Relaxed structures: Cs2AgInCl6

Biaxial strain was applied to Cs2AgInCl6 in the (001) plane. Positive strain is tensile. The atoms and the rest of the lattice relaxed, so that the only stress is the imposed one.

Cs2AgInCl6 (Fm-3m), +1.5% biaxial strain in the (001) plane, relaxed in PBEsol:
{"group": "I4/mmm", "cell": {"a": 7.453, "c": 10.245}, "sites": [["Ag", "2b", 0, 0, 0.5], ["Cl", "4e", 0, 0, 0.2478], ["Cl", "8h", 0.2408, 0.2408, 0], ["Cs", "4d", 0, 0.5, 0.25], ["In", "2a", 0, 0, 0]]}

Cs2AgInCl6 (Fm-3m), +3% biaxial strain in the (001) plane, relaxed in PBEsol:
{"group": "I4/mmm", "cell": {"a": 7.563, "c": 10.13}, "sites": [["Ag", "2b", 0, 0, 0.5], ["Cl", "4e", 0, 0, 0.2517], ["Cl", "8h", 0.237, 0.237, 0], ["Cs", "4d", 0, 0.5, 0.25], ["In", "2a", 0, 0, 0]]}

Cs2AgInCl6 (Fm-3m), +4.5% biaxial strain in the (001) plane, relaxed in PBEsol:
{"group": "I4/mmm", "cell": {"a": 7.673, "c": 10.048}, "sites": [["Ag", "2b", 0, 0, 0.5], ["Cl", "4e", 0, 0, 0.2549], ["Cl", "8h", 0.2334, 0.2334, 0], ["Cs", "4d", 0, 0.5, 0.25], ["In", "2a", 0, 0, 0]]}

Cs2AgInCl6 (Fm-3m), +4.5% biaxial strain in the (001) plane, other dimensions held, relaxed in PBEsol:
{"group": "I4/mmm", "cell": {"a": 7.673, "c": 10.384}, "sites": [["Ag", "2b", 0, 0, 0.5], ["Cl", "4e", 0, 0, 0.2536], ["Cl", "8h", 0.2333, 0.2333, 0], ["Cs", "4d", 0, 0.5, 0.25], ["In", "2a", 0, 0, 0]]}
